Relaxed structures: Ca2MgAu

Films of Ca2MgAu with (110) faces were cut to different thicknesses. Each has the bulk's composition, and bare surfaces. Indices refer to the conventional cell of the ordered crystal (P4/mmm). The in-plane lattice was held at the bulk's, and all atoms relaxed.

Ca2MgAu (P4/mmm), relaxed in r2SCAN+SOC:
{"group": "P4/mmm", "cell": {"a": 3.636, "c": 8.214}, "sites": [["Au", "1d", 0.5, 0.5, 0.5], ["Ca", "2g", 0, 0, 0.2901], ["Mg", "1c", 0.5, 0.5, 0]]}

The (110) surface of Ca2MgAu (P4/mmm), 5.1 Å film, relaxed in r2SCAN:
8
Lattice="8.2604 0 0 0 5.1412 0 0 0 15.5486" pbc="T T F"
Ca 2.345 2.571 6.383
Ca 5.915 2.571 6.383
Mg 0 0 6.847
Au 4.13 0 6.826
Mg 0 2.571 8.702
Au 4.13 2.571 8.723
Ca 2.345 0 9.166
Ca 5.915 0 9.166

The (110) surface of Ca2MgAu (P4/mmm), 5.1 Å film, relaxed in PBEsol:
8
Lattice="8.1401 0 0 0 5.0971 0 0 0 15.5486" pbc="T T F"
Ca 2.307 2.549 6.383
Ca 5.833 2.549 6.383
Mg 0 0 6.839
Au 4.07 0 6.848
Mg 0 2.549 8.71
Au 4.07 2.549 8.7
Ca 2.307 0 9.166
Ca 5.833 0 9.166

The (110) surface of Ca2MgAu (P4/mmm), 5.1 Å film, relaxed in r2SCAN+SOC:
8
Lattice="8.2104 0 0 0 5.1426 0 0 0 15.5486" pbc="T T F"
Ca 2.348 2.571 6.377
Ca 5.863 2.571 6.377
Mg 0 0 6.848
Au 4.105 0 6.827
Mg 0 2.571 8.7
Au 4.105 2.571 8.721
Ca 2.348 0 9.171
Ca 5.863 0 9.171

The (110) surface of Ca2MgAu (P4/mmm), 7.6 Å film, relaxed in r2SCAN:
12
Lattice="8.2604 0 0 0 5.1412 0 0 0 18.0972" pbc="T T F"
Ca 2.345 2.571 6.479
Ca 5.916 2.571 6.479
Au 4.13 0 6.621
Mg 0 0 6.882
Ca 2.442 0 9.049
Ca 5.818 0 9.049
Mg 0 2.571 9.049
Au 4.13 2.571 9.049
Mg 0 0 11.215
Au 4.13 0 11.476
Ca 2.345 2.571 11.618
Ca 5.916 2.571 11.618

The (110) surface of Ca2MgAu (P4/mmm), 7.6 Å film, relaxed in PBEsol:
12
Lattice="8.1401 0 0 0 5.0971 0 0 0 18.0972" pbc="T T F"
Ca 2.318 2.549 6.486
Ca 5.822 2.549 6.486
Au 4.07 0 6.662
Mg 0 0 6.829
Ca 2.381 0 9.049
Ca 5.759 0 9.049
Mg 0 2.549 9.049
Au 4.07 2.549 9.049
Mg 0 0 11.268
Au 4.07 0 11.435
Ca 2.318 2.549 11.612
Ca 5.822 2.549 11.612

The (110) surface of Ca2MgAu (P4/mmm), 7.6 Å film, relaxed in r2SCAN+SOC:
12
Lattice="8.2104 0 0 0 5.1426 0 0 0 18.0972" pbc="T T F"
Ca 2.347 2.571 6.473
Ca 5.864 2.571 6.473
Au 4.105 0 6.621
Mg 0 0 6.85
Ca 2.433 0 9.049
Ca 5.778 0 9.049
Mg 0 2.571 9.049
Au 4.105 2.571 9.049
Mg 0 0 11.248
Au 4.105 0 11.477
Ca 2.347 2.571 11.624
Ca 5.864 2.571 11.624

The (110) surface of Ca2MgAu (P4/mmm), 10.2 Å film, relaxed in r2SCAN:
16
Lattice="8.2604 0 0 0 5.1412 0 0 0 20.6458" pbc="T T F"
Ca 2.332 2.571 6.413
Ca 5.928 2.571 6.413
Au 4.13 0 6.687
Mg 0 0 6.835
Au 4.13 2.571 8.878
Mg 0 2.571 8.987
Ca 2.415 0 9.101
Ca 5.845 0 9.101
Ca 2.415 2.571 11.545
Ca 5.845 2.571 11.545
Mg 0 0 11.659
Au 4.13 0 11.768
Mg 0 2.571 13.811
Au 4.13 2.571 13.959
Ca 2.332 0 14.232
Ca 5.928 0 14.232

The (110) surface of Ca2MgAu (P4/mmm), 10.2 Å film, relaxed in PBEsol:
16
Lattice="8.1401 0 0 0 5.0971 0 0 0 20.6458" pbc="T T F"
Ca 2.302 2.549 6.424
Ca 5.838 2.549 6.424
Au 4.07 0 6.73
Mg 0 0 6.836
Au 4.07 2.549 8.865
Mg 0 2.549 8.981
Ca 2.371 0 9.114
Ca 5.769 0 9.114
Ca 2.371 2.549 11.532
Ca 5.769 2.549 11.532
Mg 0 0 11.665
Au 4.07 0 11.78
Mg 0 2.549 13.81
Au 4.07 2.549 13.916
Ca 2.302 0 14.221
Ca 5.838 0 14.221

The (110) surface of Ca2MgAu (P4/mmm), 10.2 Å film, relaxed in r2SCAN+SOC:
16
Lattice="8.2104 0 0 0 5.1426 0 0 0 20.6458" pbc="T T F"
Ca 2.328 2.571 6.406
Ca 5.883 2.571 6.406
Au 4.105 0 6.679
Mg 0 0 6.819
Au 4.105 2.571 8.87
Mg 0 2.571 8.975
Ca 2.41 0 9.101
Ca 5.801 0 9.101
Ca 2.41 2.571 11.545
Ca 5.801 2.571 11.545
Mg 0 0 11.67
Au 4.105 0 11.776
Mg 0 2.571 13.826
Au 4.105 2.571 13.967
Ca 2.328 0 14.24
Ca 5.883 0 14.24
